Relaxed structures: Y2Sc3N5

One point defect at a time was put into Y2Sc3N5: N vacancy (site 2 of 3); Y interstitial. The perfect cell has 30 atoms. Its lattice was held, and the atoms relaxed.

A neutral N vacancy (site 2 of 3) in Y2Sc3N5 (R-3m), 30-atom cell, relaxed in PBEsol (VASP):
29
Lattice="4.9129 2.8365 0 0 5.673 0 -1.6376 0.9455 13.3613" pbc="T T T"
N 3.273 3.779 1.274
N 1.639 6.622 1.274
Y 0 1.838 2.767
Y 1.683 4.754 2.767
Y 3.229 7.591 2.766
N 1.645 2.832 4.118
N 0.001 5.682 4.116
N 3.268 5.668 4.116
Sc 0 3.782 5.431
Sc 3.275 3.784 5.449
Sc 1.636 6.618 5.449
N 0 1.891 6.669
N 1.638 4.728 6.669
N 3.276 7.564 6.671
Sc 1.64 2.835 7.95
Sc -0.004 5.669 7.95
Sc 3.277 5.678 7.95
N -0.001 3.782 9.222
N 3.275 3.781 9.223
N 1.639 6.619 9.223
Y 0.001 1.891 10.606
Y 1.638 4.727 10.606
Y 3.276 7.563 10.657
N 1.635 2.838 12.115
N 0.002 5.676 12.116
N 3.274 5.669 12.116
Sc 0.104 3.722 13.307
Sc 3.276 3.9 13.306
Sc 1.535 6.559 13.306

A neutral Y interstitial in Y2Sc3N5 (R-3m), 30-atom cell, relaxed in PBEsol (VASP):
31
Lattice="4.9129 2.8365 0 0 5.673 0 -1.6376 0.9455 13.3613" pbc="T T T"
Sc 0.002 5.672 0.039
Sc 1.637 2.843 0.051
Sc 3.269 5.67 0.051
N 0 3.78 1.273
N 3.271 3.785 1.273
N 1.639 6.62 1.273
Y -0.002 1.872 2.621
Y 1.619 4.739 2.624
Y 3.291 7.576 2.621
N -0.004 5.675 3.911
N 1.638 2.837 4.115
N 3.275 5.672 4.115
Sc 0 3.295 5.338
Sc 2.858 4.023 5.334
Sc 2.059 6.862 5.338
Y 0.006 5.669 5.974
N 0.001 1.935 6.848
N 3.237 7.541 6.848
N 1.682 4.702 6.851
Sc 1.64 2.837 8.131
Sc 3.276 5.67 8.131
Sc 0 5.673 8.452
N 0 3.777 9.365
N 3.27 3.785 9.367
N 1.642 6.621 9.365
Y 0 1.911 10.833
Y 1.654 4.718 10.833
Y 3.258 7.553 10.833
N 1.639 2.838 12.175
N 0 5.673 12.171
N 3.275 5.671 12.175
